Crystal record: CaHfFe4 (P-6m2)

CaHfFe4 was derived from CaHfMn4 (P-6m2; itself made from ErFe2 by substitution) by replacing Mn by Fe.

How was it computed?
The geometry is from PBE (VASP, 500 eV cutoff) under symmetry constraints. Values from the machine-learned potential MACE-MPA-0 follow a separate relaxation.

Computing times, on virtual CPUs of a shared server
Method | k-points | One run
PBE (VASP) | 8×8×4 | 3.1 min on 16 CPUs
MACE-MPA-0 | n/a | under 1 s on 1 CPU
One run is the wall time to compute the 12-atom cell from scratch, at fixed geometry with those k-points, plus any analysis of its bands, orbitals and charges, which differs between methods.

The density of states is a broadened average over interpolated bands, and can be 20% or more from the value at the Fermi level itself. The spins were started parallel, and another order may lie lower.

Where are the atoms?
The crystal is hexagonal (P-6m2). Its primitive cell in POSCAR format:
CaHfFe4
1.0
5.0245 0 0
-2.5123 4.3514 0
0 0 8.1861
Ca Fe Hf
2 8 2
Direct
0.3333 0.6667 0.3143
0.3333 0.6667 0.6857
0.6667 0.3333 0.2488
0.6667 0.3333 0.7512
0.5002 0.4998 0
0.5002 0.0004 0
0.9996 0.4998 0
0.8344 0.1656 0.5
0.8344 0.6688 0.5
0.3312 0.1656 0.5
0 0 0.1844
0 0 0.8156

What does the calculation predict?
Property | PBE | MACE-MPA-0
Formation energy (eV/atom) | 0.045 | 0.050
Spin moment per atom (μB) | 1.05 | n/a
Volume per atom (Å³) | 14.91 | 15.35
Bulk modulus (GPa) | n/a | 105
Density of states within 0.4 eV of E_F (states/eV per atom) | 0.99 | n/a

It has no band gap in PBE, and the states at the Fermi level are mainly Fe d.

What is known of its stability?
At 0 K, MACE-MPA-0 finds no imaginary vibration in a supercell of 48 atoms. In PBE it is unstable against its elements.